V2Cl3Br3 (P-62m)

The starting structure is a calculated one from the Open Quantum Materials Database.

The geometry is from r2SCAN+D3(BJ) (VASP, 500 eV cutoff) under symmetry constraints. Values from rev-vdW-DF2 (VASP) follow a separate relaxation.

Computing times, on virtual CPUs of a shared Intel Xeon server
Method | k-points | One run
r2SCAN+D3(BJ) (VASP) | 8×8×7 | not given
rev-vdW-DF2 (VASP) | 8×8×7 | not given
SCAN+rVV10 (VASP) | 8×8×7 | not given
r2SCAN+rVV10 (VASP) | 8×8×7 | not given
HSE06+D3(BJ) (VASP) | 4×4×4 | not given
N12-SX (VASP) | 4×4×4 | not given
PBEsol+DMFT (w2dynamics) | 6×6×6 | 5.9 min on 8 CPUs
One run is the wall time to compute the 8-atom cell from scratch, at fixed geometry with those k-points, plus any analysis of its bands, orbitals and charges, which differs between methods. DMFT's k-points and times are for primitive cells, which can have fewer atoms, and one run covers its bands and all the iterations of its loop.

r2SCAN+D3(BJ) often misses the gap of magnetic compounds like this one. The formation energy's elemental references include the Br2 molecule. The density of states is a broadened average over interpolated bands, and can be 20% or more from the value at the Fermi level itself. The spins were started parallel, and another order may lie lower.

The crystal is hexagonal (P-62m). Its primitive cell in extended XYZ format, in Å:
8
Lattice="6.3004 0 0 -3.1502 5.4563 0 0 0 5.9919" pbc="T T T"
Cl -0.94 1.628 2.996
Cl 1.88 0 2.996
Cl 2.21 3.828 2.996
V 0 0 1.561
V 0 0 4.431
Br -2.158 3.738 0
Br 4.316 0 0
Br 0.992 1.719 0

Formation energy (eV/atom): r2SCAN+D3(BJ) gives −1.460, rev-vdW-DF2 gives −1.270
Density of states within 0.4 eV of E_F (states/eV per atom): r2SCAN+D3(BJ) gives 0.50, rev-vdW-DF2 gives 0.62